Computed properties of Mg2Pd3Sn3 (P63/mcm)

The starting structure is a calculated one from the Alexandria database (agm005579533).

The geometry is from r2SCAN (our DFT code, 500 eV cutoff) under symmetry constraints. Single-point runs followed with the hybrid HSE06 (our DFT code). Values from PBEsol (our DFT code) and the machine-learned potential SevenNet-0 follow a separate relaxation.

Computing times, on virtual CPUs of a shared AMD EPYC server
Method | k-points | One run
r2SCAN (our DFT code) | 5×5×6 | 47 s on 2 CPUs
r2SCAN (VASP) | 5×5×6 | not given
PBEsol (our DFT code) | 5×5×6 | 35 s on 1 CPU
HSE06 (our DFT code) | 5×5×6 | 46 s on 12 CPUs
SevenNet-0 | n/a | under 1 s on 1 CPU
One run is the wall time to compute the 16-atom cell from scratch, at fixed geometry with those k-points, plus any analysis of its bands, orbitals and charges, which differs between methods.

HSE06 tends to make a metal's bands too wide and its moments too large, so a GGA is often nearer to measurement. The density of states is a broadened average over interpolated bands, and can be 20% or more from the value at the Fermi level itself.

Method | Formation energy (eV/atom) | Volume per atom (Å³) | Bulk modulus (GPa) | Density of states within 0.4 eV of E_F (states/eV per atom)
r2SCAN | −0.463 | 19.64 | n/a | 0.33
HSE06 | n/a | n/a | n/a | 0.29
PBEsol | −0.515 | 19.22 | n/a | 0.34
SevenNet-0 | −0.530 | 20.02 | 86 | n/a

It has no band gap in r2SCAN. It has none in HSE06 either.

At 0 K, PBEsol finds no imaginary vibration at the zone centre.

data_Mg2Pd3Sn3
_symmetry_space_group_name_H-M 'P63/mcm'
_symmetry_Int_Tables_number 193
_cell_length_a 7.938
_cell_length_b 7.938
_cell_length_c 5.758
_cell_angle_alpha 90
_cell_angle_beta 90
_cell_angle_gamma 120
loop_
_atom_site_label
_atom_site_fract_x
_atom_site_fract_y
_atom_site_fract_z
Mg1 0.3333 0.6667 0
Pd1 0 0.3772 0.25
Sn1 0 0.717 0.25